Crystal record: Al2B3N4Sb (Imm2)

Al2B3N4Sb was built from Al2B3N4P (Imm2; itself made from BN by substitution) by replacing P by Sb.

How was it computed?
We optimised the atoms and lattice with plane-wave r2SCAN in our DFT code, keeping the symmetry. For comparison we relaxed it with PBEsol (our DFT code) and the machine-learned potential PET-OMAD-S.

Computing times, on virtual CPUs of a shared AMD EPYC server
Method | k-points | One run
r2SCAN (our DFT code) | 10×10×10 | 2.1 min on 1 CPU
r2SCAN (VASP) | 10×10×10 | not given
PBEsol (our DFT code) | 10×10×10 | 76 s on 1 CPU
LAK (VASP) | 10×10×10 | not given
TASK (VASP) | 10×10×10 | not given
HISS (our DFT code) | 6×6×6 | 67 s on 2 CPUs
HSE06 (our DFT code) | 10×10×10 | 95 s on 8 CPUs
PET-OMAD-S | n/a | under 1 s on 1 CPU
One run is the wall time to compute the 10-atom cell from scratch, at fixed geometry with those k-points, plus any analysis of its bands, orbitals and charges, which differs between methods.

An atom moved by 1.2 Å as the cell relaxed, so its bonds may not be those that it was built with. The cell's proportions changed by 31% as it relaxed. A machine-learned potential finds that this structure, once disturbed, distorts and gains at least 201 meV per atom. The density of states is a broadened average over interpolated bands, and can be 20% or more from the value at the Fermi level itself.

Where are the atoms?
The crystal is orthorhombic (Imm2). Its primitive cell in POSCAR format:
Al2B3N4Sb
1.0
0 -2.8576 0
-2.8079 0 0
1.404 -1.4288 -13.3856
B N Al Sb
3 4 2 1
Direct
0.9853 0.0147 0.0294
0.2495 0.7505 0.501
0.5484 0.4516 0.9031
0.9538 0.5462 0.0923
0.366 0.134 0.2681
0.778 0.722 0.4439
0.5185 0.9815 0.9631
0.4095 0.5905 0.1811
0.8221 0.1779 0.3558
0.1189 0.3811 0.7622

What is known of its stability?
At 0 K, PBEsol finds it unstable against strain.

What does the calculation predict?
Property | Method and value
Formation energy (eV/atom) | r2SCAN gives −0.456, PBEsol gives −0.440, PET-OMAD-S gives −0.487
Volume per atom (Å³) | r2SCAN gives 10.74, PBEsol gives 10.51, PET-OMAD-S gives 10.52
Density of states at E_F (states/eV per atom) | r2SCAN gives 0.10, PBEsol gives 0.14
Highest phonon at Γ (cm⁻¹) | PBEsol gives 962, PET-OMAD-S gives 976

It has no band gap in r2SCAN. It has none in HSE06 either. In VASP, r2SCAN gives a formation energy of −0.498 eV/atom.